Relaxed structures: Tc

Films of Tc with (0001) faces were cut to different thicknesses. Each has the bulk's composition, and bare surfaces. The in-plane lattice was held at the bulk's, and all atoms relaxed.

The (0001) surface of Tc (P63/mmc), 4.4 Å film, relaxed in PBE (VASP):
2
Lattice="2.75 0 0 -1.375 2.3815 0 0 0 15.1998" pbc="T T F"
Tc 1.375 0.794 6.608
Tc 0 1.588 8.592

The (0001) surface of Tc (P63/mmc), 4.4 Å film, relaxed in PBEsol (Quantum ESPRESSO):
2
Lattice="2.7232 0 0 -1.3616 2.3583 0 0 0 15.1998" pbc="T T F"
Tc 1.362 0.786 6.615
Tc 0 1.572 8.585

The (0001) surface of Tc (P63/mmc), 8.8 Å film, relaxed in PBE (VASP):
4
Lattice="2.75 0 0 -1.375 2.3815 0 0 0 19.5995" pbc="T T F"
Tc 1.375 0.794 6.582
Tc 0 1.588 8.625
Tc 1.375 0.794 10.975
Tc 0 1.588 13.018

The (0001) surface of Tc (P63/mmc), 8.8 Å film, relaxed in PBEsol (Quantum ESPRESSO):
4
Lattice="2.7232 0 0 -1.3616 2.3583 0 0 0 19.5995" pbc="T T F"
Tc 1.362 0.786 6.612
Tc 0 1.572 8.64
Tc 1.362 0.786 10.959
Tc 0 1.572 12.988

The (0001) surface of Tc (P63/mmc), 13.2 Å film, relaxed in PBE (VASP):
6
Lattice="2.75 0 0 -1.375 2.3815 0 0 0 23.9992" pbc="T T F"
Tc 1.375 0.794 6.564
Tc 0 1.588 8.608
Tc 1.375 0.794 10.943
Tc 0 1.588 13.056
Tc 1.375 0.794 15.391
Tc 0 1.588 17.435

The (0001) surface of Tc (P63/mmc), 13.2 Å film, relaxed in PBEsol (Quantum ESPRESSO):
6
Lattice="2.7232 0 0 -1.3616 2.3583 0 0 0 23.9992" pbc="T T F"
Tc 1.362 0.786 6.619
Tc 0 1.572 8.649
Tc 1.362 0.786 10.951
Tc 0 1.572 13.049
Tc 1.362 0.786 15.35
Tc 0 1.572 17.38

The (0001) surface of Tc (P63/mmc), 17.6 Å film, relaxed in PBE (VASP):
8
Lattice="2.75 0 0 -1.375 2.3815 0 0 0 28.3988" pbc="T T F"
Tc 1.375 0.794 6.562
Tc 0 1.588 8.609
Tc 1.375 0.794 10.931
Tc 0 1.588 13.05
Tc 1.375 0.794 15.348
Tc 0 1.588 17.468
Tc 1.375 0.794 19.79
Tc 0 1.588 21.836

The (0001) surface of Tc (P63/mmc), 17.6 Å film, relaxed in PBEsol (Quantum ESPRESSO):
8
Lattice="2.7232 0 0 -1.3616 2.3583 0 0 0 28.3988" pbc="T T F"
Tc 1.362 0.786 6.644
Tc 0 1.572 8.677
Tc 1.362 0.786 10.964
Tc 0 1.572 13.069
Tc 1.362 0.786 15.33
Tc 0 1.572 17.435
Tc 1.362 0.786 19.722
Tc 0 1.572 21.755
